Relaxed structures: InAl2P3

A uniaxial stress strained InAl2P3 along [001]. Positive strain is tensile. The atoms and the rest of the lattice relaxed, so that the only stress is the imposed one.

InAl2P3 (I-4m2), relaxed in LDA (SIESTA):
{"group": "I-4m2", "cell": {"a": 3.949, "c": 16.725}, "sites": [["Al", "4e", 0, 0, 0.1706], ["In", "2b", 0, 0, 0.5], ["P", "2c", 0, 0.5, 0.25], ["P", "4f", 0, 0.5, 0.5926]]}

InAl2P3 (I-4m2), +1% uniaxial strain along [001], relaxed in r2SCAN (VASP):
{"group": "I-4m2", "cell": {"a": 3.953, "c": 17.019}, "sites": [["Al", "4e", 0, 0, 0.1707], ["In", "2b", 0, 0, 0.5], ["P", "2c", 0, 0.5, 0.25], ["P", "4f", 0, 0.5, 0.5929]]}

InAl2P3 (I-4m2), +1% uniaxial strain along [001], relaxed in PBEsol (VASP):
{"group": "I-4m2", "cell": {"a": 3.949, "c": 16.96}, "sites": [["Al", "4e", 0, 0, 0.1706], ["In", "2b", 0, 0, 0.5], ["P", "2c", 0, 0.5, 0.25], ["P", "4f", 0, 0.5, 0.5925]]}

InAl2P3 (I-4m2), +1% uniaxial strain along [001], relaxed in LDA (SIESTA):
{"group": "I-4m2", "cell": {"a": 3.935, "c": 16.892}, "sites": [["Al", "4e", 0, 0, 0.1706], ["In", "2b", 0, 0, 0.5], ["P", "2c", 0, 0.5, 0.25], ["P", "4f", 0, 0.5, 0.5925]]}

InAl2P3 (I-4m2), +2% uniaxial strain along [001], relaxed in r2SCAN (VASP):
{"group": "I-4m2", "cell": {"a": 3.94, "c": 17.188}, "sites": [["Al", "4e", 0, 0, 0.1707], ["In", "2b", 0, 0, 0.5], ["P", "2c", 0, 0.5, 0.25], ["P", "4f", 0, 0.5, 0.5928]]}

InAl2P3 (I-4m2), +2% uniaxial strain along [001], relaxed in PBEsol (VASP):
{"group": "I-4m2", "cell": {"a": 3.936, "c": 17.128}, "sites": [["Al", "4e", 0, 0, 0.1705], ["In", "2b", 0, 0, 0.5], ["P", "2c", 0, 0.5, 0.25], ["P", "4f", 0, 0.5, 0.5924]]}

InAl2P3 (I-4m2), +2% uniaxial strain along [001], relaxed in LDA (SIESTA):
{"group": "I-4m2", "cell": {"a": 3.922, "c": 17.059}, "sites": [["Al", "4e", 0, 0, 0.1705], ["In", "2b", 0, 0, 0.5], ["P", "2c", 0, 0.5, 0.25], ["P", "4f", 0, 0.5, 0.5924]]}

InAl2P3 (I-4m2), +3% uniaxial strain along [001], relaxed in r2SCAN (VASP):
{"group": "I-4m2", "cell": {"a": 3.928, "c": 17.356}, "sites": [["Al", "4e", 0, 0, 0.1706], ["In", "2b", 0, 0, 0.5], ["P", "2c", 0, 0.5, 0.25], ["P", "4f", 0, 0.5, 0.5928]]}

InAl2P3 (I-4m2), +3% uniaxial strain along [001], relaxed in PBEsol (VASP):
{"group": "I-4m2", "cell": {"a": 3.923, "c": 17.296}, "sites": [["Al", "4e", 0, 0, 0.1705], ["In", "2b", 0, 0, 0.5], ["P", "2c", 0, 0.5, 0.25], ["P", "4f", 0, 0.5, 0.5923]]}

InAl2P3 (I-4m2), +3% uniaxial strain along [001], relaxed in LDA (SIESTA):
{"group": "I-4m2", "cell": {"a": 3.91, "c": 17.226}, "sites": [["Al", "4e", 0, 0, 0.1704], ["In", "2b", 0, 0, 0.5], ["P", "2c", 0, 0.5, 0.25], ["P", "4f", 0, 0.5, 0.5923]]}

InAl2P3 (I-4m2), +3% uniaxial strain along [001], other dimensions held, relaxed in r2SCAN (VASP):
{"group": "I-4m2", "cell": {"a": 3.966, "c": 17.356}, "sites": [["Al", "4e", 0, 0, 0.1706], ["In", "2b", 0, 0, 0.5], ["P", "2c", 0, 0.5, 0.25], ["P", "4f", 0, 0.5, 0.5928]]}

InAl2P3 (I-4m2), +3% uniaxial strain along [001], other dimensions held, relaxed in PBEsol (VASP):
{"group": "I-4m2", "cell": {"a": 3.963, "c": 17.296}, "sites": [["Al", "4e", 0, 0, 0.1705], ["In", "2b", 0, 0, 0.5], ["P", "2c", 0, 0.5, 0.25], ["P", "4f", 0, 0.5, 0.5923]]}

InAl2P3 (I-4m2), +3% uniaxial strain along [001], other dimensions held, relaxed in LDA (SIESTA):
{"group": "I-4m2", "cell": {"a": 3.949, "c": 17.226}, "sites": [["Al", "4e", 0, 0, 0.1704], ["In", "2b", 0, 0, 0.5], ["P", "2c", 0, 0.5, 0.25], ["P", "4f", 0, 0.5, 0.5923]]}
